Zn6Se5O (Pm)

Zn6Se5O was built from ZnO (R3m) by replacing 83.3% of the O by S in an ordered pattern, then replacing S by Se.

The geometry is from r2SCAN (our DFT code, 500 eV cutoff) under symmetry constraints. Values from the hybrid HSE06 (our DFT code) and PBEsol (our DFT code) follow a separate relaxation.

Computing times, on virtual CPUs of a shared AMD EPYC server
Method | k-points | One run
r2SCAN (our DFT code) | 6×4×3 | 3 min on 1 CPU
PBEsol (our DFT code) | 6×4×3 | 80 s on 1 CPU
r2SCAN+D4 (VASP) | 6×4×3 | not given
HSE06 (our DFT code) | 4×3×2 | 84 s on 2 CPUs
r2SCAN50+SOC (our DFT code) | 4×3×2 | 3.7 min on 16 CPUs
One run is the wall time to compute the 12-atom cell from scratch, at fixed geometry with those k-points, plus any analysis of its bands, orbitals and charges, which differs between methods. Semilocal runs correct the energies, forces and stresses of HSE06 (our DFT code) and r2SCAN50+SOC (our DFT code) for a coarse k-mesh, and a single run's time leaves them out.

A machine-learned potential finds that this structure, once disturbed, distorts and gains at least 16 meV per atom. The HSE06 k-mesh is coarse, which can put its gap about 0.1 eV off.

The crystal is monoclinic, Pm (No. 6), with a = 6.709 Å, b = 3.895 Å, c = 9.743 Å, β = 103.2°. Its sites are O 1b (0.586, 1/2, 0.252); Se 1a (0.078, 0, 0.252), 1b (0.796, 1/2, 0.921), 1a (0.321, 0, 0.930), 1b (0.028, 1/2, 0.582), 1a (0.532, 0, 0.566); Zn 1a (0.999, 0, 0.999), 1b (0.513, 1/2, 0.042), 1b (0.721, 1/2, 0.668), 1a (0.232, 0, 0.667), 1a (0.470, 0, 0.308), 1b (0.895, 1/2, 0.321).

Band gap (eV): r2SCAN gives 0.60, HSE06 gives 1.17, PBEsol gives 0.10
Formation energy (eV/atom): r2SCAN gives −0.878, HSE06 gives −0.884, PBEsol gives −0.712
Volume per atom (Å³): r2SCAN gives 20.66, HSE06 gives 21.02, PBEsol gives 20.34
Harmonic-mean electron mass (m_e): r2SCAN gives 0.124, HSE06 gives 0.154

In r2SCAN the gap is direct; the valence edge is mainly Se p. r2SCAN50 typically makes a semiconductor's gap 2.2 eV too wide. The hybrid r2SCAN50+SOC in our DFT code disagrees on the band gap, giving 3.57 eV.

At 0 K, r2SCAN finds it unstable, with imaginary vibration at the zone centre (down to 80i cm⁻¹).